Relaxed structures: CaLa2CBi

One point defect at a time was put into CaLa2CBi: C vacancy; Bi-on-Ca antisite; Bi vacancy. The perfect cell has 30 atoms. Its lattice was held, and the atoms relaxed.

CaLa2CBi (P4/mmm), relaxed in PBEsol:
{"group": "P4/mmm", "cell": {"a": 5.162, "c": 4.985}, "sites": [["Bi", "1c", 0.5, 0.5, 0], ["C", "1b", 0, 0, 0.5], ["Ca", "1a", 0, 0, 0], ["La", "2e", 0, 0.5, 0.5]]}

A neutral C vacancy in CaLa2CBi (P4/mmm), 30-atom cell, relaxed in r2SCAN:
{"group": "C2/m", "cell": {"a": 14.539, "b": 10.457, "c": 11.374, "beta": 106.64}, "sites": [["Bi", "4f", 0.25, 0.25, 0.5], ["Bi", "8j", 0.0833, 0.2508, 0.8326], ["C", "2d", 0, 0.5, 0.5], ["C", "4i", 0.1664, 0, 0.1673], ["C", "4i", 0.1722, 0.5, 0.1729], ["Ca", "4i", 0.0848, 0.5, 0.3342], ["Ca", "4i", 0.0867, 0, 0.3291], ["Ca", "4i", 0.2494, 0, 0.9994], ["La", "2a", 0, 0, 0], ["La", "2b", 0, 0.5, 0], ["La", "4h", 0, 0.2596, 0.5], ["La", "4i", 0.1675, 0.5, 0.6701], ["La", "4i", 0.1716, 0, 0.6716], ["La", "8j", 0.1649, 0.2492, 0.1627]]}

A neutral C vacancy in CaLa2CBi (P4/mmm), 30-atom cell, relaxed in PBEsol:
{"group": "C2/m", "cell": {"a": 14.352, "b": 10.324, "c": 11.227, "beta": 106.63}, "sites": [["Bi", "4f", 0.25, 0.25, 0.5], ["Bi", "8j", 0.0834, 0.2508, 0.8325], ["C", "2d", 0, 0.5, 0.5], ["C", "4i", 0.1659, 0, 0.168], ["C", "4i", 0.1728, 0.5, 0.1736], ["Ca", "4i", 0.0846, 0.5, 0.334], ["Ca", "4i", 0.086, 0, 0.3295], ["Ca", "4i", 0.2491, 0, 0.9995], ["La", "2a", 0, 0, 0], ["La", "2b", 0, 0.5, 0], ["La", "4h", 0, 0.2594, 0.5], ["La", "4i", 0.1677, 0.5, 0.6696], ["La", "4i", 0.1711, 0, 0.6708], ["La", "8j", 0.1648, 0.2493, 0.163]]}

A neutral Bi-on-Ca antisite in CaLa2CBi (P4/mmm), 30-atom cell, relaxed in r2SCAN:
{"group": "C2/m", "cell": {"a": 14.539, "b": 10.457, "c": 11.374, "beta": 106.64}, "sites": [["Bi", "2a", 0, 0, 0], ["Bi", "4h", 0, 0.2512, 0.5], ["Bi", "8j", 0.1858, 0.2716, 0.1786], ["C", "4i", 0.082, 0.5, 0.8354], ["C", "4i", 0.0832, 0, 0.8183], ["C", "4i", 0.2492, 0, 0.4911], ["Ca", "2b", 0, 0.5, 0], ["Ca", "4i", 0.1524, 0.5, 0.66], ["Ca", "4i", 0.1544, 0, 0.6541], ["La", "4f", 0.25, 0.25, 0.5], ["La", "4i", 0.0891, 0.5, 0.3293], ["La", "4i", 0.0945, 0, 0.3042], ["La", "4i", 0.2404, 0, 0.0084], ["La", "8j", 0.0756, 0.2453, 0.8487]]}

A neutral Bi-on-Ca antisite in CaLa2CBi (P4/mmm), 30-atom cell, relaxed in PBEsol:
{"group": "C2/m", "cell": {"a": 14.352, "b": 10.324, "c": 11.227, "beta": 106.63}, "sites": [["Bi", "2a", 0, 0, 0], ["Bi", "4h", 0, 0.2498, 0.5], ["Bi", "8j", 0.1852, 0.271, 0.1778], ["C", "4i", 0.0822, 0.5, 0.835], ["C", "4i", 0.0842, 0, 0.8192], ["C", "4i", 0.249, 0, 0.4922], ["Ca", "2b", 0, 0.5, 0], ["Ca", "4i", 0.1539, 0.5, 0.661], ["Ca", "4i", 0.1551, 0, 0.6545], ["La", "4f", 0.25, 0.25, 0.5], ["La", "4i", 0.0882, 0.5, 0.3304], ["La", "4i", 0.0936, 0, 0.3061], ["La", "4i", 0.2401, 0, 0.0092], ["La", "8j", 0.0753, 0.246, 0.8488]]}

A neutral Bi vacancy in CaLa2CBi (P4/mmm), 30-atom cell, relaxed in r2SCAN:
{"group": "C2/m", "cell": {"a": 14.539, "b": 10.457, "c": 11.374, "beta": 106.64}, "sites": [["Bi", "2c", 0, 0, 0.5], ["Bi", "4i", 0.1648, 0.5, 0.1683], ["Bi", "4i", 0.1714, 0, 0.1707], ["C", "4f", 0.25, 0.25, 0.5], ["C", "8j", 0.0833, 0.2494, 0.8342], ["Ca", "4g", 0, 0.28, 0], ["Ca", "8j", 0.1666, 0.2148, 0.6662], ["La", "4e", 0.25, 0.25, 0], ["La", "4i", 0.0768, 0, 0.8604], ["La", "4i", 0.0856, 0.5, 0.808], ["La", "4i", 0.2198, 0.5, 0.5101], ["La", "8j", 0.0846, 0.2325, 0.3336]]}

A neutral Bi vacancy in CaLa2CBi (P4/mmm), 30-atom cell, relaxed in PBEsol:
{"group": "C2/m", "cell": {"a": 14.352, "b": 10.324, "c": 11.227, "beta": 106.63}, "sites": [["Bi", "2c", 0, 0, 0.5], ["Bi", "4i", 0.1643, 0.5, 0.1678], ["Bi", "4i", 0.1707, 0, 0.1698], ["C", "4f", 0.25, 0.25, 0.5], ["C", "8j", 0.0833, 0.2501, 0.834], ["Ca", "4g", 0, 0.2743, 0], ["Ca", "8j", 0.1675, 0.2192, 0.6672], ["La", "4e", 0.25, 0.25, 0], ["La", "4i", 0.0779, 0, 0.8555], ["La", "4i", 0.0851, 0.5, 0.813], ["La", "4i", 0.2255, 0.5, 0.5088], ["La", "8j", 0.0844, 0.2355, 0.3328]]}
